Relaxed structures: NaSn2As2

A uniaxial stress strained NaSn2As2 along [1-100]. Positive strain is tensile. The atoms and the rest of the lattice relaxed, so that the only stress is the imposed one.

NaSn2As2 (R-3m), unstable to distortion according to a learned potential, relaxed in PBEsol (VASP):
{"group": "R-3m", "cell": {"a": 4.004, "c": 27.516}, "sites": [["As", "6c", 0, 0, 0.4071], ["Na", "3a", 0, 0, 0], ["Sn", "6c", 0, 0, 0.2099]]}

NaSn2As2 (R-3m), -1.5% uniaxial strain along [1-100], relaxed in PBEsol (VASP):
{"group": "C2/m", "cell": {"a": 6.83, "b": 4.028, "c": 9.484, "beta": 104.0}, "sites": [["As", "4i", 0.0911, 0.5, 0.7787], ["Na", "2a", 0, 0, 0], ["Sn", "4i", 0.2052, 0, 0.6294]]}

NaSn2As2 (R-3m), -1.5% uniaxial strain along [1-100], relaxed in r2SCAN (VASP):
{"group": "C2/m", "cell": {"a": 6.87, "b": 4.056, "c": 9.558, "beta": 104.52}, "sites": [["As", "4i", 0.0897, 0.5, 0.7803], ["Na", "2a", 0, 0, 0], ["Sn", "4i", 0.2025, 0, 0.6336]]}

NaSn2As2 (R-3m), -0.75% uniaxial strain along [1-100], relaxed in PBEsol (VASP):
{"group": "C2/m", "cell": {"a": 6.882, "b": 4.016, "c": 9.472, "beta": 104.12}, "sites": [["As", "4i", 0.0919, 0.5, 0.7787], ["Na", "2a", 0, 0, 0], ["Sn", "4i", 0.2073, 0, 0.6296]]}

NaSn2As2 (R-3m), -0.75% uniaxial strain along [1-100], relaxed in r2SCAN (VASP):
{"group": "C2/m", "cell": {"a": 6.922, "b": 4.045, "c": 9.547, "beta": 104.58}, "sites": [["As", "4i", 0.0903, 0.5, 0.7804], ["Na", "2a", 0, 0, 0], ["Sn", "4i", 0.2044, 0, 0.6337]]}

NaSn2As2 (R-3m), +0.75% uniaxial strain along [1-100], relaxed in PBEsol (VASP):
{"group": "C2/m", "cell": {"a": 6.986, "b": 3.989, "c": 9.445, "beta": 104.09}, "sites": [["As", "4i", 0.0945, 0.5, 0.7789], ["Na", "2a", 0, 0, 0], ["Sn", "4i", 0.2134, 0, 0.63]]}

NaSn2As2 (R-3m), +0.75% uniaxial strain along [1-100], relaxed in r2SCAN (VASP) (doubtful: this method may have relaxed the cell to another structure than the given one):
{"group": "C2/m", "cell": {"a": 7.028, "b": 3.986, "c": 9.485, "beta": 102.44}, "sites": [["As", "4i", 0.1037, 0.5, 0.7807], ["Na", "2a", 0, 0, 0], ["Sn", "4i", 0.2314, 0, 0.6346]]}

NaSn2As2 (R-3m), +1.5% uniaxial strain along [1-100], relaxed in PBEsol (VASP):
{"group": "C2/m", "cell": {"a": 7.038, "b": 3.974, "c": 9.431, "beta": 103.87}, "sites": [["As", "4i", 0.0969, 0.5, 0.7787], ["Na", "2a", 0, 0, 0], ["Sn", "4i", 0.2186, 0, 0.6301]]}

NaSn2As2 (R-3m), +1.5% uniaxial strain along [1-100], relaxed in r2SCAN (VASP) (doubtful: this method may have relaxed the cell to another structure than the given one):
{"group": "C2/m", "cell": {"a": 7.081, "b": 3.973, "c": 9.476, "beta": 102.33}, "sites": [["As", "4i", 0.1052, 0.5, 0.7805], ["Na", "2a", 0, 0, 0], ["Sn", "4i", 0.2351, 0, 0.6348]]}

NaSn2As2 (R-3m), +1.5% uniaxial strain along [1-100], other dimensions held, relaxed in PBEsol (VASP):
{"group": "C2/m", "cell": {"a": 7.038, "b": 4.004, "c": 9.467, "beta": 104.35}, "sites": [["As", "4i", 0.0956, 0.5, 0.7782], ["Na", "2a", 0, 0, 0], ["Sn", "4i", 0.2147, 0, 0.6302]]}

NaSn2As2 (R-3m), +1.5% uniaxial strain along [1-100], other dimensions held, relaxed in r2SCAN (VASP):
{"group": "C2/m", "cell": {"a": 7.079, "b": 4.027, "c": 9.525, "beta": 104.34}, "sites": [["As", "4i", 0.0992, 0.5, 0.7801], ["Na", "2a", 0, 0, 0], ["Sn", "4i", 0.2194, 0, 0.6344]]}
